Computed properties of LiTiRuAs (F-43m)

LiTiRuAs was modelled from LiTiRuSb (F-43m) by replacing Sb by As.

r2SCAN: meta-GGA DFT (VASP), gave the structure
HSE06: hybrid DFT (VASP), at the r2SCAN geometry

Computing times, on virtual CPUs of a shared Intel Xeon server
Method | k-points | One run
r2SCAN (VASP) | 8×8×8 | not given
SCAN (GPAW) | 8×8×8 | 93 s on 2 CPUs
M08-SO (VASP) | 5×5×5 | not given
HSE06 (VASP) | 5×5×5 | not given
RPA@r2SCAN (VASP) | n/a | not given
One run is the wall time to compute the 4-atom cell from scratch, at fixed geometry with those k-points, plus any analysis of its bands, orbitals and charges, which differs between methods. The RPA's time for a cell covers about twenty starts of its program, on the primitive cell and several k-meshes, which count as one run.

A mobility here is the drift mobility that phonons alone allow, with no impurities, defects or alloy disorder; a Hall mobility can be 0.6 to 2 times that. It is from the Boltzmann equation at the r2SCAN geometry, with bands fitted to a separate HSE06 run and spin–orbit coupling added. The phonons and couplings are PBEsol's, as the program for them takes no meta-GGA. The phonons are adjusted to match the speeds of sound and zone-centre vibrations of r2SCAN (VASP), and PBEsol's permittivity is lowered by a rule tuned to measured ones. In tests with r2SCAN the mobility was 0.7 to 1.2 times the highest measured one for the purest crystals (Si, Ge, GaAs and InP). Across 33 crystals this ratio was typically 1.3, as it was with PBEsol, and between 0.8 and 5 in four cases out of five. A change of under about 10% can be numerical. For electrons, two kinds of valley lie so close in energy that HSE06's usual error could change the mobility greatly.

data_LiTiRuAs
_symmetry_space_group_name_H-M 'F-43m'
_symmetry_Int_Tables_number 216
_cell_length_a 6.003
_cell_length_b 6.003
_cell_length_c 6.003
_cell_angle_alpha 90
_cell_angle_beta 90
_cell_angle_gamma 90
loop_
_atom_site_label
_atom_site_fract_x
_atom_site_fract_y
_atom_site_fract_z
Li1 0 0 0
Ti1 0.25 0.25 0.25
Ru1 0 0 0.5
As1 0.25 0.25 0.75

Method | Band gap (eV) | Formation energy (eV/atom) | Volume per atom (Å³) | Electron mobility at 300 K (mean over directions), in cm²/(V s)
r2SCAN | 1.24 | −0.680 | 13.52 | 65.9
HSE06 | 1.70 | n/a | n/a | n/a

In r2SCAN the gap is indirect; the valence edge is mainly Ru d and Ti d; the conduction edge is mainly Ti d. M08-SO typically makes a semiconductor's gap 1.7 eV too wide. The hybrid M08-SO in the program VASP disagrees on the band gap, giving 4.08 eV. optPBE-vdW typically makes a semiconductor's gap 1.0 eV too narrow. OptPBE-vdW in the program VASP disagrees on the band gap, giving 0.78 eV.

At 0 K, r2SCAN finds no imaginary vibration at the zone centre. The RPA's numerical error is about 5 meV per atom in a crystal with a clear gap and 15 in one without, or at times three times that, so it doesn't resolve smaller differences. In RPA@r2SCAN (VASP), at the r2SCAN geometry, this crystal's formation energy from the elements is −0.621 eV/atom.